Relaxed structures: Au5SiSb

One point defect at a time was put into Au5SiSb: Au-on-Si antisite; Sb vacancy; Sb interstitial. The perfect cell has 28 atoms. Its lattice was held, and the atoms relaxed.

Au5SiSb (P4/mmm), relaxed in r2SCAN:
{"group": "P4/mmm", "cell": {"a": 4.322, "c": 7.047}, "sites": [["Au", "1a", 0, 0, 0], ["Au", "4i", 0, 0.5, 0.2985], ["Sb", "1c", 0.5, 0.5, 0], ["Si", "1b", 0, 0, 0.5]]}

A neutral Au-on-Si antisite in Au5SiSb (P4/mmm), 28-atom cell, relaxed in r2SCAN:
{"group": "I4/mmm", "cell": {"a": 8.645, "c": 14.093}, "sites": [["Au", "2a", 0, 0, 0], ["Au", "4d", 0, 0.5, 0.25], ["Au", "4e", 0, 0, 0.2369], ["Au", "16n", 0, 0.2439, 0.3985], ["Au", "16n", 0, 0.2675, 0.1034], ["Sb", "8f", 0.25, 0.25, 0.25], ["Si", "2b", 0, 0, 0.5], ["Si", "4c", 0, 0.5, 0]]}

A neutral Au-on-Si antisite in Au5SiSb (P4/mmm), 28-atom cell, relaxed in PBEsol:
{"group": "I4/mmm", "cell": {"a": 8.59, "c": 13.912}, "sites": [["Au", "2a", 0, 0, 0], ["Au", "4d", 0, 0.5, 0.25], ["Au", "4e", 0, 0, 0.2413], ["Au", "16n", 0, 0.2451, 0.3977], ["Au", "16n", 0, 0.2655, 0.1044], ["Sb", "8f", 0.25, 0.25, 0.25], ["Si", "2b", 0, 0, 0.5], ["Si", "4c", 0, 0.5, 0]]}

A neutral Sb vacancy in Au5SiSb (P4/mmm), 28-atom cell, relaxed in r2SCAN:
{"group": "I4/mmm", "cell": {"a": 8.645, "c": 14.093}, "sites": [["Au", "8h", 0.23, 0.23, 0.5], ["Au", "16n", 0, 0.2409, 0.3508], ["Au", "16n", 0, 0.251, 0.1466], ["Sb", "2a", 0, 0, 0], ["Sb", "4c", 0, 0.5, 0], ["Si", "8f", 0.25, 0.25, 0.25]]}

A neutral Sb vacancy in Au5SiSb (P4/mmm), 28-atom cell, relaxed in PBEsol:
{"group": "I4/mmm", "cell": {"a": 8.59, "c": 13.912}, "sites": [["Au", "8h", 0.2365, 0.2365, 0.5], ["Au", "16n", 0, 0.2405, 0.3527], ["Au", "16n", 0, 0.2513, 0.1466], ["Sb", "2a", 0, 0, 0], ["Sb", "4c", 0, 0.5, 0], ["Si", "8f", 0.25, 0.25, 0.25]]}

A neutral Sb interstitial in Au5SiSb (P4/mmm), 28-atom cell, relaxed in r2SCAN:
{"group": "I4/mmm", "cell": {"a": 8.645, "c": 14.093}, "sites": [["Au", "8f", 0.25, 0.25, 0.25], ["Au", "16n", 0, 0.2369, 0.1032], ["Au", "16n", 0, 0.2863, 0.3988], ["Sb", "2b", 0, 0, 0.5], ["Sb", "4d", 0, 0.5, 0.25], ["Sb", "4e", 0, 0, 0.2528], ["Si", "8h", 0.2419, 0.2419, 0]]}

A neutral Sb interstitial in Au5SiSb (P4/mmm), 28-atom cell, relaxed in PBEsol:
{"group": "I4/mmm", "cell": {"a": 8.59, "c": 13.912}, "sites": [["Au", "8f", 0.25, 0.25, 0.25], ["Au", "16n", 0, 0.237, 0.1043], ["Au", "16n", 0, 0.2855, 0.3983], ["Sb", "2b", 0, 0, 0.5], ["Sb", "4d", 0, 0.5, 0.25], ["Sb", "4e", 0, 0, 0.2572], ["Si", "8h", 0.2418, 0.2418, 0]]}
